Relaxed structures: Th2N2Se

One point defect at a time was put into Th2N2Se: N vacancy; Se vacancy; Th vacancy. The perfect cell has 25 atoms. Its lattice was held, and the atoms relaxed.

A neutral N vacancy in Th2N2Se (I4/mmm), 25-atom cell, relaxed in r2SCAN:
{"group": "I-4", "cell": {"a": 8.988, "c": 12.75}, "sites": [["N", "2c", 0, 0.5, 0.25], ["N", "8g", 0.0976, 0.1981, 0.2483], ["N", "8g", 0.0983, 0.2084, 0.7495], ["Se", "2a", 0, 0, 0], ["Se", "8g", 0.0992, 0.6992, 0.4999], ["Th", "4e", 0, 0, 0.3425], ["Th", "8g", 0.1024, 0.7067, 0.8471], ["Th", "8g", 0.103, 0.6989, 0.1571]]}

A neutral N vacancy in Th2N2Se (I4/mmm), 25-atom cell, relaxed in PBEsol:
{"group": "I-4", "cell": {"a": 8.893, "c": 12.524}, "sites": [["N", "2d", 0, 0.5, 0.75], ["N", "8g", 0.0979, 0.1981, 0.7516], ["N", "8g", 0.0982, 0.2086, 0.2506], ["Se", "2a", 0, 0, 0], ["Se", "8g", 0.0985, 0.699, 0.4998], ["Th", "4e", 0, 0, 0.3445], ["Th", "8g", 0.1025, 0.707, 0.1511], ["Th", "8g", 0.1028, 0.6991, 0.8445]]}

A neutral Se vacancy in Th2N2Se (I4/mmm), 25-atom cell, relaxed in r2SCAN:
{"group": "I4/m", "cell": {"a": 8.988, "c": 12.75}, "sites": [["N", "4d", 0, 0.5, 0.25], ["N", "16i", 0.0996, 0.2003, 0.2488], ["Se", "8h", 0.1064, 0.6983, 0.5], ["Th", "4e", 0, 0, 0.3399], ["Th", "16i", 0.1013, 0.6984, 0.1577]]}

A neutral Se vacancy in Th2N2Se (I4/mmm), 25-atom cell, relaxed in PBEsol:
{"group": "I4/m", "cell": {"a": 8.893, "c": 12.524}, "sites": [["N", "4d", 0, 0.5, 0.25], ["N", "16i", 0.0996, 0.2004, 0.2484], ["Se", "8h", 0.1052, 0.6983, 0.5], ["Th", "4e", 0, 0, 0.3415], ["Th", "16i", 0.1015, 0.698, 0.1559]]}

A neutral Th vacancy in Th2N2Se (I4/mmm), 25-atom cell, spin-polarized, relaxed in r2SCAN:
{"group": "I4", "cell": {"a": 8.988, "c": 12.75}, "sites": [["N", "4b", 0, 0.5, 0.4546], ["N", "8c", 0.0972, 0.1996, 0.9501], ["N", "8c", 0.1037, 0.205, 0.4423], ["Se", "2a", 0, 0, 0.1976], ["Se", "8c", 0.1115, 0.6856, 0.7058], ["Th", "2a", 0, 0, 0.8544], ["Th", "8c", 0.0985, 0.6994, 0.3563], ["Th", "8c", 0.1046, 0.7005, 0.0443]]}

A neutral Th vacancy in Th2N2Se (I4/mmm), 25-atom cell, spin-polarized, relaxed in PBEsol:
{"group": "I4", "cell": {"a": 8.893, "c": 12.524}, "sites": [["N", "4b", 0, 0.5, 0.4558], ["N", "8c", 0.0956, 0.1998, 0.9503], ["N", "8c", 0.1055, 0.2074, 0.4415], ["Se", "2a", 0, 0, 0.2], ["Se", "8c", 0.1096, 0.6859, 0.7053], ["Th", "2a", 0, 0, 0.852], ["Th", "8c", 0.0978, 0.7002, 0.3554], ["Th", "8c", 0.1063, 0.7002, 0.0458]]}
